Relaxed structures: LuScSi2O7

In LuScSi2O7, one O atom in 21 (site 1 of 4) was replaced by N or Cl. All runs used one cell of 33 atoms, in which the atoms and the lattice relaxed.

LuScSi2O7 (C2), relaxed in PBE (VASP):
{"group": "C2", "cell": {"a": 6.663, "b": 8.714, "c": 4.74, "beta": 102.31}, "sites": [["Lu", "2a", 0, 0.3044, 0], ["O", "2b", 0, 0.0227, 0.5], ["O", "4c", 0.1108, 0.498, 0.2815], ["O", "4c", 0.2243, 0.8425, 0.2192], ["O", "4c", 0.2465, 0.1519, 0.2103], ["Sc", "2a", 0, 0.6867, 0], ["Si", "4c", 0.2219, 0.0008, 0.4092]]}

N substituting for O (site 1 of 4) in LuScSi2O7 (C2), 1 in 21, spin-polarized, relaxed in PBE (VASP):
33
Lattice="-5.6524 0.0144 -4.6716 -4.3718 4.331 4.5954 4.3849 4.3893 -4.6382" pbc="T T T"
Si -0.207 4.394 -7.397
O -1.796 4.528 -7.031
Si -3.361 4.361 -6.59
O 0.548 4.377 -5.94
O -3.592 2.99 -5.702
O -3.696 5.677 -5.661
Sc -2.326 1.66 -4.67
Sc -5.589 5.973 -4.67
Lu -2.299 7.041 -4.702
O -4.239 1.326 -3.683
O -1.073 3.028 -3.651
O -4.326 7.343 -3.668
O -0.889 5.73 -3.636
O -5.166 4.302 -3.361
O 1.484 4.338 -3.353
Si -1.252 4.388 -2.739
O -2.812 4.575 -2.272
Si -4.394 4.347 -1.917
O -7.181 4.331 -1.369
O -0.421 4.331 -1.323
N -1.209 7.344 -1.095
O -1.439 1.319 -0.981
O -4.616 2.972 -1.033
O -4.801 5.672 -1.024
Lu -3.335 6.976 -0.06
Sc -3.356 1.605 -0.005
Lu 0.003 2.642 -0.012
O -1.841 5.695 0.939
O -2.09 2.993 0.986
O -6.244 4.358 1.218
Si -2.276 4.391 1.844
O -3.858 4.72 2.151
Si -5.401 4.4 2.621
